Relaxed structures: In3Al2As5

In In3Al2As5, a fraction x of the In atoms was replaced by Ga. Every composition used one cell of 10 atoms with 3 of these sites, and the atoms and the lattice relaxed.

In2GaAl2As5 (C2/m), unstable to distortion according to a learned potential, relaxed in PBEsol (VASP):
{"group": "C2/m", "cell": {"a": 12.776, "b": 3.843, "c": 9.442, "beta": 120.11}, "sites": [["Al", "4i", 0.1898, 0, 0.8006], ["As", "2c", 0, 0, 0.5], ["As", "4i", 0.1098, 0.5, 0.9118], ["As", "4i", 0.205, 0, 0.2767], ["Ga", "2a", 0, 0, 0], ["In", "4i", 0.104, 0.5, 0.3923]]}

InGa2Al2As5 (Cm), unstable to distortion according to a learned potential, relaxed in r2SCAN (VASP):
{"group": "Cm", "cell": {"a": 12.649, "b": 3.799, "c": 9.384, "beta": 120.14}, "sites": [["Al", "2a", 0.1939, 0, 0.7959], ["Al", "2a", 0.3051, 0.5, 0.1976], ["As", "2a", 0.1054, 0.5, 0.8995], ["As", "2a", 0.2071, 0, 0.2866], ["As", "2a", 0.3032, 0.5, 0.7157], ["As", "2a", 0.3893, 0, 0.0884], ["As", "2a", 0.4914, 0.5, 0.5061], ["Ga", "2a", 0.0046, 0, 0.002], ["Ga", "2a", 0.3997, 0, 0.6108], ["In", "2a", 0.1002, 0.5, 0.3973]]}

InGa2Al2As5 (Cm), unstable to distortion according to a learned potential, relaxed in PBEsol (VASP):
{"group": "Cm", "cell": {"a": 12.583, "b": 3.78, "c": 9.375, "beta": 120.1}, "sites": [["Al", "2a", 0.194, 0, 0.8029], ["Al", "2a", 0.3072, 0.5, 0.2064], ["As", "2a", 0.0096, 0, 0.494], ["As", "2a", 0.1101, 0.5, 0.9139], ["As", "2a", 0.1967, 0, 0.2842], ["As", "2a", 0.2903, 0.5, 0.7105], ["As", "2a", 0.3949, 0, 0.0995], ["Ga", "2a", 0.1025, 0.5, 0.39], ["Ga", "2a", 0.4946, 0.5, 0.996], ["In", "2a", 0.3999, 0, 0.6026]]}

Ga3Al2As5 (C2/m), relaxed in r2SCAN (VASP):
{"group": "C2/m", "cell": {"a": 12.416, "b": 3.752, "c": 9.277, "beta": 120.02}, "sites": [["Al", "4i", 0.1975, 0, 0.7973], ["As", "2c", 0, 0, 0.5], ["As", "4i", 0.1058, 0.5, 0.9012], ["As", "4i", 0.2013, 0, 0.2961], ["Ga", "2a", 0, 0, 0], ["Ga", "4i", 0.0995, 0.5, 0.3965]]}

Ga3Al2As5 (C2/m), relaxed in PBEsol (VASP):
{"group": "C2/m", "cell": {"a": 12.344, "b": 3.74, "c": 9.26, "beta": 119.93}, "sites": [["Al", "4i", 0.1976, 0, 0.7971], ["As", "2c", 0, 0, 0.5], ["As", "4i", 0.1052, 0.5, 0.9018], ["As", "4i", 0.2016, 0, 0.2973], ["Ga", "2a", 0, 0, 0], ["Ga", "4i", 0.0996, 0.5, 0.3965]]}
